Crystal record: Na3Co3MnO8 (R-3m)

The starting structure is that of Li3Co3MnO8 (R-3m), with Li replaced by Na.

VASP relaxed the atoms and the lattice in PBE+U, with PBE PAW potentials (O, Na_pv, Mn_pv, Co), a 520 eV cutoff, Gaussian smearing of 0.05 eV, U = 3.9 eV on Mn d, U = 3.32 eV on Co d and 5×5×5 k-points along the computed cell's own vectors. r2SCAN was run once at that geometry, with no U, from the same starting spins. The spins are collinear and spin–orbit coupling is left out, so no moment has an orbital part. An atom's moment is the part within a sphere round it, so the atoms' moments needn't add up to the cell's. In a test, such moments on V to Ni lay typically 0.2 to 0.4 μB from measured ordered moments.

Computing times, on virtual CPUs of a shared Intel Xeon server
Method | k-points | Work | Runs | Total CPU time
PBE+U (VASP) | 5×5×5 | 1 cell of 15 atoms, relaxed | 16 | 13 h
r2SCAN (VASP) | 5×5×5 | 1 cell of 15 atoms, fixed geometry | 1 | 23 min
A total includes any relaxation, mostly from another method's geometry, and further runs for band edges, spin states, other properties or references, whose cells and meshes can differ.

The PBE+U formation energy is against the pure elements, each relaxed by the same method but with no U on Mn or Co. It includes the fitted corrections of Wang et al. (2021) that the Materials Project uses: −0.687 eV for each O, −1.668 eV for each Mn and −1.638 eV for each Co. In a test on known compounds, such values lay typically 0.05 eV per atom from measured enthalpies, and over 0.18 in one case of ten. It doesn't show whether the crystal is stable against other compounds.

The crystal is trigonal, R-3m (No. 166, hexagonal axes), with a = 5.756 Å, c = 16.249 Å. These and the sites are of the conventional cell, and the computed one has 15 atoms.

Element | Site | Position | Spin moment in PBE+U (μB) | Spin moment in r2SCAN (μB)
O | 18h | 0.1655, 0.3310, 0.0620 | −0.04 | 0.00
O | 6c | 0, 0, 0.2714 | 0.00 | 0.00
Na | 9d | 0, 1/2, 1/2 | 0.00 | 0.00
Mn | 3a | 0, 0, 0 | 3.14 | 2.92
Co | 9e | 0, 1/2, 0 | 0.02 | 0.02

Net spin moment of the 15-atom cell: PBE+U gives 3.00 μB, r2SCAN gives 3.00 μB
Formation energy: PBE+U gives −1.676 eV/atom
Volume: PBE+U gives 10.36 Å³ per atom

In PBE+U the state given has parallel spins, and a gap at the computed k-points. Its spins started with sizes of 5 μB on Mn and 0.6 μB on Co. The crystal was relaxed from a start with parallel spins. No other order was tried, so the true one is left open. The same was done from high starting moments on Co, which ended 87 meV per atom higher, with up to 3.1 μB on Co. The relaxation kept the symmetry of the atoms and their starting spins. Any distortions of under 0.02 Å were then averaged out.